Relaxed structures: Cs2Pt3Te4

Films of Cs2Pt3Te4 with (110) faces were cut to different thicknesses. Each has the bulk's composition, and bare surfaces. Indices refer to the conventional cell of the ordered crystal (Fmmm). The in-plane lattice was held at the bulk's, and all atoms relaxed.

Cs2Pt3Te4 (Fmmm), relaxed in PBEsol:
{"group": "Fmmm", "cell": {"a": 6.958, "b": 12.085, "c": 14.101}, "sites": [["Cs", "8i", 0, 0, 0.3627], ["Pt", "4a", 0, 0, 0], ["Pt", "8e", 0.25, 0.25, 0], ["Te", "16m", 0, 0.1666, 0.119]]}

The (110) surface of Cs2Pt3Te4 (Fmmm), 6.0 Å film, relaxed in r2SCAN:
18
Lattice="7.0383 0 0 0 14.5742 0 0 0 18.0239" pbc="T T F"
Pt 0.893 0 6.388
Cs 4.413 2.128 6.486
Cs 4.413 12.447 6.486
Te 4.408 5.612 7.828
Te 4.408 8.962 7.828
Te 0.893 1.696 8.265
Te 0.893 12.878 8.265
Pt 2.631 7.287 8.732
Pt 6.184 7.287 8.731
Pt 2.636 0 9.293
Pt 6.189 0 9.292
Te 0.889 5.591 9.759
Te 0.889 8.983 9.759
Te 4.412 1.675 10.196
Te 4.412 12.899 10.196
Cs 4.407 5.16 11.538
Cs 4.407 9.415 11.538
Pt 0.888 7.287 11.636

The (110) surface of Cs2Pt3Te4 (Fmmm), 6.0 Å film, relaxed in PBEsol:
18
Lattice="6.9723 0 0 0 14.1006 0 0 0 18.0239" pbc="T T F"
Pt 0.886 0 6.371
Cs 4.373 2.036 6.459
Cs 4.373 12.064 6.459
Te 4.365 5.381 7.892
Te 4.365 8.72 7.892
Te 0.886 1.7 8.239
Te 0.886 12.401 8.239
Pt 2.6 7.05 8.781
Pt 6.13 7.05 8.78
Pt 2.607 0 9.243
Pt 6.137 0 9.243
Te 0.879 5.35 9.785
Te 0.879 8.75 9.785
Te 4.372 1.67 10.131
Te 4.372 12.431 10.131
Cs 4.365 5.014 11.565
Cs 4.365 9.087 11.565
Pt 0.879 7.05 11.653

The (110) surface of Cs2Pt3Te4 (Fmmm), 9.0 Å film, relaxed in r2SCAN:
27
Lattice="7.0383 0 0 0 14.5742 0 0 0 21.0388" pbc="T T F"
Te 3.536 5.556 6.757
Te 3.536 9.018 6.757
Cs 5.317 2.19 7.515
Pt 1.744 7.287 7.515
Pt 5.336 7.287 7.51
Cs 5.317 12.384 7.515
Pt 1.855 0 7.763
Te 0.022 5.574 8.509
Te 0.022 9 8.509
Te 1.763 1.764 9.537
Te 1.763 12.81 9.537
Pt 0.015 0 10.519
Pt 3.534 0 10.519
Cs 3.534 5.329 10.519
Pt 0.015 7.287 10.519
Cs 3.534 9.245 10.519
Te 5.304 1.764 11.501
Te 5.304 12.81 11.501
Te 0.008 5.574 12.53
Te 0.008 9 12.53
Pt 5.213 0 13.276
Cs 1.751 2.19 13.524
Pt 1.732 7.287 13.529
Pt 5.324 7.287 13.524
Cs 1.751 12.384 13.524
Te 3.532 5.556 14.281
Te 3.532 9.018 14.281

The (110) surface of Cs2Pt3Te4 (Fmmm), 9.0 Å film, relaxed in PBEsol:
27
Lattice="6.9723 0 0 0 14.1006 0 0 0 21.0388" pbc="T T F"
Te 3.499 5.347 6.8
Te 3.499 8.753 6.8
Pt 1.7 7.05 7.545
Pt 5.31 7.05 7.538
Cs 5.251 2.067 7.554
Cs 5.251 12.034 7.554
Pt 1.871 0 7.791
Te 0.02 5.326 8.545
Te 0.02 8.775 8.545
Te 1.74 1.765 9.557
Te 1.74 12.336 9.557
Pt 0.015 0 10.519
Pt 3.501 0 10.519
Cs 3.501 5.147 10.519
Pt 0.015 7.05 10.519
Cs 3.501 8.954 10.519
Te 5.262 1.765 11.482
Te 5.262 12.336 11.482
Te 0.009 5.326 12.494
Te 0.009 8.775 12.494
Pt 5.13 0 13.248
Cs 1.751 2.067 13.485
Pt 1.692 7.05 13.501
Pt 5.302 7.05 13.494
Cs 1.751 12.034 13.485
Te 3.503 5.347 14.238
Te 3.503 8.753 14.238

The (110) surface of Cs2Pt3Te4 (Fmmm), 12.1 Å film, relaxed in r2SCAN:
36
Lattice="7.0383 0 0 0 14.5742 0 0 0 24.0536" pbc="T T F"
Te 3.511 5.574 7.042
Te 3.511 9 7.042
Pt 1.921 0 7.318
Cs 5.393 2.268 7.286
Cs 5.393 12.306 7.286
Pt 5.387 7.287 7.649
Pt 1.662 7.287 7.73
Te 7.021 5.583 8.82
Te 7.021 8.992 8.82
Te 1.834 1.73 9.147
Te 1.834 12.845 9.147
Pt 0.081 0 10.149
Pt 3.578 0 10.182
Cs 3.528 5.306 10.816
Pt 6.999 7.287 10.836
Cs 3.528 9.268 10.816
Te 5.351 1.682 11.18
Te 5.351 12.892 11.18
Te 7.003 5.605 12.874
Te 7.003 8.97 12.874
Pt 5.355 0 13.218
Cs 1.787 1.981 13.237
Cs 1.787 12.593 13.237
Pt 1.738 7.287 13.872
Pt 5.235 7.287 13.905
Te 3.482 5.558 14.907
Te 3.482 9.017 14.907
Te 5.333 1.705 15.234
Te 5.333 12.87 15.234
Pt 3.654 0 16.324
Pt 6.968 0 16.404
Pt 3.395 7.287 16.735
Cs 6.961 5.019 16.768
Cs 6.961 9.555 16.768
Te 1.805 1.713 17.011
Te 1.805 12.861 17.011

The (110) surface of Cs2Pt3Te4 (Fmmm), 12.1 Å film, relaxed in PBEsol:
36
Lattice="6.9723 0 0 0 14.1006 0 0 0 24.0536" pbc="T T F"
Te 3.46 5.358 7.178
Te 3.46 8.742 7.178
Pt 1.994 0 7.306
Cs 5.363 2.17 7.28
Cs 5.363 11.931 7.28
Pt 5.34 7.05 7.764
Pt 1.61 7.05 7.857
Te 6.936 5.335 8.938
Te 6.936 8.765 8.938
Te 1.847 1.74 9.105
Te 1.847 12.361 9.105
Pt 0.12 0 10.095
Pt 3.565 0 10.15
Cs 3.484 5.135 10.894
Pt 6.911 7.05 10.928
Cs 3.484 8.965 10.894
Te 5.339 1.68 11.114
Te 5.339 12.421 11.114
Te 6.9 5.371 12.939
Te 6.9 8.73 12.939
Pt 5.328 0 13.125
Cs 1.782 1.915 13.159
Cs 1.782 12.186 13.159
Pt 1.701 7.05 13.903
Pt 5.146 7.05 13.958
Te 3.419 5.31 14.949
Te 3.419 8.79 14.949
Te 5.302 1.715 15.116
Te 5.302 12.385 15.116
Pt 3.656 0 16.197
Pt 6.898 0 16.289
Pt 3.272 7.05 16.747
Cs 6.875 4.88 16.773
Cs 6.875 9.22 16.773
Te 1.806 1.692 16.876
Te 1.806 12.409 16.876
